ScIn2Te4 (Imma)

ScIn2Te4 was derived from ScIn2S4 (Imma) by replacing S by Te.

Method
r2SCAN: meta-GGA DFT (VASP), gave the structure
PBEsol: plane-wave DFT (VASP), relaxed for itself
SevenNet-l3i5: machine-learned potential, relaxed for itself

Computing times, on virtual CPUs of a shared Intel Xeon server
Method | k-points | One run
r2SCAN (VASP) | 6×6×6 | not given
r2SCAN (GPAW) | 6×6×6 | 15 min on 8 CPUs
PBEsol (VASP) | 6×6×6 | not given
SevenNet-l3i5 | n/a | under 1 s on 1 CPU
One run is the wall time to compute the 14-atom cell from scratch, at fixed geometry with those k-points, plus any analysis of its bands, orbitals and charges, which differs between methods.

The density of states is a broadened average over interpolated bands, and can be 20% or more from the value at the Fermi level itself.

Properties
Property | r2SCAN | PBEsol | SevenNet-l3i5
Formation energy (eV/atom) | −0.733 | −0.549 | −0.619
Volume per atom (Å³) | 33.75 | 32.73 | 34.72
Bulk modulus (GPa) | n/a | n/a | 29
Density of states within 0.4 eV of E_F (states/eV per atom) | 0.40 | 0.40 | n/a

It has no band gap in r2SCAN, and the states at the Fermi level are mainly Sc d, In s and Te p.

Stability
At 0 K, SevenNet-l3i5 finds a vibration that is very soft or unstable.

Structure
Orthorhombic, Imma (No. 74), with a = 8.615 Å, b = 8.739 Å, c = 12.552 Å
Te 8i (0.232, 1/4, 0.5069), 8h (0, 0.011, 0.7330)
Sc 4b (0, 0, 1/2)
In 4d (1/4, 1/4, 3/4), 4e (0, 1/4, 0.1304)